Crystal record: Lu2ScZn9 (P-3m1)

This crystal was derived from Lu2ScIn9 (P-3m1; itself made from LuIn3 by substitution) by replacing In by Tl, then replacing Tl by Zn.

VASP relaxed the cell in PBE, with PBE PAW potentials (Sc_sv, Zn, Lu), a 500 eV cutoff, Gaussian smearing of 0.1 eV. A copy was also relaxed with the machine-learned potential PET-OMAD-S.

Computing times, on virtual CPUs of a shared server
Method | k-points | One run
PBE (VASP) | 6×6×4 | not given
SCAN (GPAW) | 6×6×4 | 6.6 min on 8 CPUs
PET-OMAD-S | n/a | under 1 s on 1 CPU
One run is the wall time to compute the 12-atom cell from scratch, at fixed geometry with those k-points, plus any analysis of its bands, orbitals and charges, which differs between methods.

A machine-learned potential finds that this structure, once disturbed, distorts and gains at least 18 meV per atom. The density of states is a broadened average over interpolated bands, and can be 20% or more from the value at the Fermi level itself.

Property | PBE | PET-OMAD-S
Formation energy (eV/atom) | −0.217 | −0.200
Volume per atom (Å³) | 18.01 | 17.14
Bulk modulus (GPa) | n/a | 77
Density of states within 0.4 eV of E_F (states/eV per atom) | 0.67 | n/a
Highest phonon at Γ (cm⁻¹) | n/a | 217

It has no band gap in PBE.

At 0 K, local-orbital RPBE in the program SIESTA finds no imaginary vibration at the zone centre.

Trigonal, P-3m1 (No. 164), with a = 5.880 Å, c = 7.218 Å
Sc 1a (0, 0, 0)
Zn 6i (0.1645, 0.3290, 0.326), 3e (0, 1/2, 0)
Lu 2d (2/3, 1/3, 0.339)